Relaxed structures: InGa2As2Sb

In InGa2As2Sb, every In atom was replaced by B or Al. Each began in the structure of InGa2As2Sb, and the atoms and the lattice relaxed within its symmetry.

InGa2As2Sb (P3m1), relaxed in r2SCAN (our DFT code):
{"group": "P3m1", "cell": {"a": 4.214, "c": 10.436}, "sites": [["As", "1a", 0, 0, 0.7306], ["As", "1c", "2/3", "1/3", 0.4236], ["Ga", "1b", "1/3", "2/3", 0.3538], ["Ga", "1c", "2/3", "1/3", 0.6599], ["In", "1a", 0, 0, 0.982], ["Sb", "1b", "1/3", "2/3", 0.1002]]}

InGa2As2Sb (P3m1), relaxed in WC (Quantum ESPRESSO):
{"group": "P3m1", "cell": {"a": 4.202, "c": 10.409}, "sites": [["As", "1a", 0, 0, 0.73], ["As", "1c", "2/3", "1/3", 0.4234], ["Ga", "1b", "1/3", "2/3", 0.3543], ["Ga", "1c", "2/3", "1/3", 0.6605], ["In", "1a", 0, 0, 0.9813], ["Sb", "1b", "1/3", "2/3", 0.1004]]}

InGa2As2Sb (P3m1), relaxed in SCAN (VASP):
{"group": "P3m1", "cell": {"a": 4.205, "c": 10.409}, "sites": [["As", "1a", 0, 0, 0.7313], ["As", "1c", "2/3", "1/3", 0.4231], ["Ga", "1b", "1/3", "2/3", 0.353], ["Ga", "1c", "2/3", "1/3", 0.6599], ["In", "1a", 0, 0, 0.983], ["Sb", "1b", "1/3", "2/3", 0.0996]]}

InGa2As2Sb (P3m1), relaxed in LDA (SIESTA):
{"group": "P3m1", "cell": {"a": 4.181, "c": 10.346}, "sites": [["As", "1a", 0, 0, 0.7301], ["As", "1c", "2/3", "1/3", 0.4233], ["Ga", "1b", "1/3", "2/3", 0.3542], ["Ga", "1c", "2/3", "1/3", 0.6607], ["In", "1a", 0, 0, 0.9816], ["Sb", "1b", "1/3", "2/3", 0.1]]}

BGa2As2Sb (P3m1), relaxed in PBEsol (our DFT code):
{"group": "P3m1", "cell": {"a": 3.892, "c": 9.624}, "sites": [["As", "1a", 0, 0, 0.7691], ["As", "1c", "2/3", "1/3", 0.4251], ["B", "1a", 0, 0, 0.9846], ["Ga", "1b", "1/3", "2/3", 0.3338], ["Ga", "1c", "2/3", "1/3", 0.678], ["Sb", "1b", "1/3", "2/3", 0.0595]]}

BGa2As2Sb (P3m1), relaxed in WC (Quantum ESPRESSO):
{"group": "P3m1", "cell": {"a": 3.895, "c": 9.634}, "sites": [["As", "1a", 0, 0, 0.7691], ["As", "1c", "2/3", "1/3", 0.4249], ["B", "1a", 0, 0, 0.9849], ["Ga", "1b", "1/3", "2/3", 0.3335], ["Ga", "1c", "2/3", "1/3", 0.6779], ["Sb", "1b", "1/3", "2/3", 0.0596]]}

BGa2As2Sb (P3m1), relaxed in SCAN (VASP):
{"group": "P3m1", "cell": {"a": 3.902, "c": 9.637}, "sites": [["As", "1a", 0, 0, 0.7686], ["As", "1c", "2/3", "1/3", 0.4251], ["B", "1a", 0, 0, 0.9838], ["Ga", "1b", "1/3", "2/3", 0.3343], ["Ga", "1c", "2/3", "1/3", 0.6781], ["Sb", "1b", "1/3", "2/3", 0.0602]]}

BGa2As2Sb (P3m1), relaxed in LDA (SIESTA):
{"group": "P3m1", "cell": {"a": 3.879, "c": 9.589}, "sites": [["As", "1a", 0, 0, 0.7687], ["As", "1c", "2/3", "1/3", 0.4248], ["B", "1a", 0, 0, 0.9852], ["Ga", "1b", "1/3", "2/3", 0.3336], ["Ga", "1c", "2/3", "1/3", 0.6776], ["Sb", "1b", "1/3", "2/3", 0.0601]]}

AlGa2As2Sb (P3m1), relaxed in r2SCAN (our DFT code):
{"group": "P3m1", "cell": {"a": 4.131, "c": 10.124}, "sites": [["Al", "1a", 0, 0, 0.9856], ["As", "1a", 0, 0, 0.7429], ["As", "1c", "2/3", "1/3", 0.4233], ["Ga", "1b", "1/3", "2/3", 0.3467], ["Ga", "1c", "2/3", "1/3", 0.6659], ["Sb", "1b", "1/3", "2/3", 0.0855]]}

AlGa2As2Sb (P3m1), relaxed in WC (Quantum ESPRESSO):
{"group": "P3m1", "cell": {"a": 4.125, "c": 10.114}, "sites": [["Al", "1a", 0, 0, 0.9853], ["As", "1a", 0, 0, 0.7425], ["As", "1c", "2/3", "1/3", 0.4232], ["Ga", "1b", "1/3", "2/3", 0.347], ["Ga", "1c", "2/3", "1/3", 0.6661], ["Sb", "1b", "1/3", "2/3", 0.086]]}

AlGa2As2Sb (P3m1), relaxed in SCAN (VASP):
{"group": "P3m1", "cell": {"a": 4.132, "c": 10.118}, "sites": [["Al", "1a", 0, 0, 0.9849], ["As", "1a", 0, 0, 0.7424], ["As", "1c", "2/3", "1/3", 0.4234], ["Ga", "1b", "1/3", "2/3", 0.3478], ["Ga", "1c", "2/3", "1/3", 0.6657], ["Sb", "1b", "1/3", "2/3", 0.0859]]}

AlGa2As2Sb (P3m1), relaxed in LDA (SIESTA):
{"group": "P3m1", "cell": {"a": 4.103, "c": 10.066}, "sites": [["Al", "1a", 0, 0, 0.9855], ["As", "1a", 0, 0, 0.7428], ["As", "1c", "2/3", "1/3", 0.4231], ["Ga", "1b", "1/3", "2/3", 0.3467], ["Ga", "1c", "2/3", "1/3", 0.666], ["Sb", "1b", "1/3", "2/3", 0.0859]]}
